Au3In4 (I4/mmm)

Au3In4 was built from Ag3In4 (Fmmm; itself made from In by substitution) by replacing Ag by Au.

Structure relaxed by LDA in the program VASP. Relaxed separately: the machine-learned potential PET-OMat-S.

Computing times, on virtual CPUs of a shared server
Method | k-points | One run
LDA (VASP) | 12×12×12 | 4.3 min on 2 CPUs
PET-OMat-S | n/a | under 1 s on 1 CPU
One run is the wall time to compute the 7-atom cell from scratch, at fixed geometry with those k-points, plus any analysis of its bands, orbitals and charges, which differs between methods.

A machine-learned potential finds that this structure, once disturbed, distorts and gains at least 89 meV per atom. The density of states is a broadened average over interpolated bands, and can be 20% or more from the value at the Fermi level itself.

Formation energy (eV/atom): LDA gives −0.104, PET-OMat-S gives −0.117
Volume per atom (Å³): LDA gives 20.29, PET-OMat-S gives 22.57
Density of states at E_F (states/eV per atom): LDA gives 0.29

It has no band gap in LDA.

At 0 K, PET-OMat-S finds a vibration that is very soft or unstable.

Tetragonal, I4/mmm (No. 139), with a = 3.217 Å, c = 27.433 Å
Au 4e (0, 0, 0.3645), 2b (0, 0, 1/2)
In 4e (0, 0, 0.2036), 4e (0, 0, 0.0680)